Hexagonal Cs4RbKBi2 from first principles

This crystal was derived from Cs4RbKBi2 (P-6m2) by rearranging the K and Rb atoms into a pattern of space group P-6.

How was it computed?
VASP relaxed the cell in HSE06, with PBE PAW potentials (K_sv, Rb_sv, Cs_sv, Bi_d), a 450 eV cutoff, Gaussian smearing of 0.1 eV, 25% exact exchange screened at 0.2 1/Å, and energies, forces and stresses corrected to twice the k-points along each axis by r2SCAN's change. A copy was also relaxed with r2SCAN (VASP).

Computing times, on virtual CPUs of a shared AMD EPYC server
Method | k-points | One run
HSE06 (VASP) | 1×1×1 | 7.8 min on 8 CPUs
r2SCAN (VASP) | 4×4×3 | 7.1 min on 16 CPUs
One run is the wall time to compute the 24-atom cell from scratch, at fixed geometry with those k-points, plus any analysis of its bands, orbitals and charges, which differs between methods. Semilocal runs correct the energies, forces and stresses of HSE06 (VASP) for a coarse k-mesh, and a single run's time leaves them out.

The HSE06 k-mesh misses a band edge, which was reached by a step of 0.16 eV along the r2SCAN bands. Spin-orbit coupling is left out of the properties listed below, though the crystal holds Bi. The HSE06 k-mesh is coarse, which can put its gap about 0.1 eV off.

Where are the atoms?
{"space_group": "P-6 (No. 174)", "abc_angstrom": [11.173, 11.173, 12.201], "angles": [90, 90, 120], "sites": [["K", "1b", 0, 0, 0.5], ["K", "1f", 0.6667, 0.3333, 0.5], ["Rb", "1d", 0.3333, 0.6667, 0.5], ["K", "1a", 0, 0, 0], ["Rb", "1e", 0.6667, 0.3333, 0], ["Rb", "1c", 0.3333, 0.6667, 0], ["Cs", "6l", 0.3331, 0.332, 0.3343], ["Cs", "6l", 0.3318, 0.0003, 0.1658], ["Bi", "3j", 0.328, 0.3281, 0], ["Bi", "3k", 0.3334, 0.005, 0.5]]}

What is known of its stability?
At 0 K, the machine-learned potential MACE-MPA-0 finds a vibration that is very soft or unstable.

What does the calculation predict?
Band gap (eV): HSE06 gives 0.41, r2SCAN gives 0.25
Formation energy (eV/atom): HSE06 gives −0.425, r2SCAN gives −0.511
Volume per atom (Å³): HSE06 gives 54.96, r2SCAN gives 54.90

In HSE06 the conduction edge is mainly Bi s and Cs s. N12 typically makes a semiconductor's gap 0.9 eV too narrow. N12 in the program VASP disagrees on the band gap, giving 0.00 eV. PBEsol in the program GPAW disagrees on the band gap, giving 0.00 eV.